Relaxed structures: Mg2Pd3Sb

One point defect at a time was put into Mg2Pd3Sb: Pd-on-Mg antisite (site 1 of 3); Mg-on-Sb antisite. The perfect cell has 36 atoms. Its lattice was held, and the atoms relaxed.

A neutral Pd-on-Mg antisite (site 1 of 3) in Mg2Pd3Sb (P-3m1), 36-atom cell, relaxed in r2SCAN (VASP):
{"group": "P-31m", "cell": {"a": 7.854, "c": 11.177}, "sites": [["Mg", "1b", 0, 0, 0.5], ["Mg", "2c", "1/3", "2/3", 0], ["Mg", "2d", "1/3", "2/3", 0.5], ["Mg", "6k", 0, 0.3174, 0.1545], ["Pd", "1a", 0, 0, 0], ["Pd", "2e", 0, 0, 0.2579], ["Pd", "4h", "1/3", "2/3", 0.2461], ["Pd", "6k", 0, 0.3317, 0.4156], ["Pd", "6k", 0, 0.3462, 0.9163], ["Sb", "6k", 0, 0.3366, 0.6715]]}

A neutral Pd-on-Mg antisite (site 1 of 3) in Mg2Pd3Sb (P-3m1), 36-atom cell, relaxed in PBEsol (VASP):
{"group": "P-31m", "cell": {"a": 7.825, "c": 11.109}, "sites": [["Mg", "1b", 0, 0, 0.5], ["Mg", "2c", "1/3", "2/3", 0], ["Mg", "2d", "1/3", "2/3", 0.5], ["Mg", "6k", 0, 0.3183, 0.1548], ["Pd", "1a", 0, 0, 0], ["Pd", "2e", 0, 0, 0.2567], ["Pd", "4h", "1/3", "2/3", 0.2472], ["Pd", "6k", 0, 0.3316, 0.4147], ["Pd", "6k", 0, 0.3446, 0.9159], ["Sb", "6k", 0, 0.3364, 0.6708]]}

A neutral Mg-on-Sb antisite in Mg2Pd3Sb (P-3m1), 36-atom cell, relaxed in r2SCAN (VASP):
{"group": "P31m", "cell": {"a": 7.854, "c": 11.177}, "sites": [["Mg", "1a", 0, 0, 0.3256], ["Mg", "1a", 0, 0, 0.8378], ["Mg", "2b", "1/3", "2/3", 0.843], ["Mg", "3c", 0, 0.3346, 0.0012], ["Mg", "3c", 0, 0.3354, 0.4974], ["Mg", "3c", 0, 0.6704, 0.1612], ["Pd", "1a", 0, 0, 0.0799], ["Pd", "1a", 0, 0, 0.5702], ["Pd", "2b", "1/3", "2/3", 0.0849], ["Pd", "2b", "1/3", "2/3", 0.5922], ["Pd", "3c", 0, 0.3314, 0.2495], ["Pd", "3c", 0, 0.3374, 0.7514], ["Pd", "3c", 0, 0.6694, 0.9175], ["Pd", "3c", 0, 0.6748, 0.4142], ["Sb", "2b", "1/3", "2/3", 0.3311], ["Sb", "3c", 0, 0.6712, 0.669]]}

A neutral Mg-on-Sb antisite in Mg2Pd3Sb (P-3m1), 36-atom cell, relaxed in PBEsol (VASP):
{"group": "P31m", "cell": {"a": 7.825, "c": 11.109}, "sites": [["Mg", "1a", 0, 0, 0.161], ["Mg", "1a", 0, 0, 0.6714], ["Mg", "2b", "1/3", "2/3", 0.1588], ["Mg", "3c", 0, 0.3294, 0.8382], ["Mg", "3c", 0, 0.6659, 0.9991], ["Mg", "3c", 0, 0.6677, 0.5024], ["Pd", "1a", 0, 0, 0.4225], ["Pd", "1a", 0, 0, 0.9183], ["Pd", "2b", "1/3", "2/3", 0.4139], ["Pd", "2b", "1/3", "2/3", 0.9156], ["Pd", "3c", 0, 0.3299, 0.5843], ["Pd", "3c", 0, 0.332, 0.0827], ["Pd", "3c", 0, 0.6654, 0.2496], ["Pd", "3c", 0, 0.6674, 0.7501], ["Sb", "2b", "1/3", "2/3", 0.6697], ["Sb", "3c", 0, 0.3319, 0.3306]]}
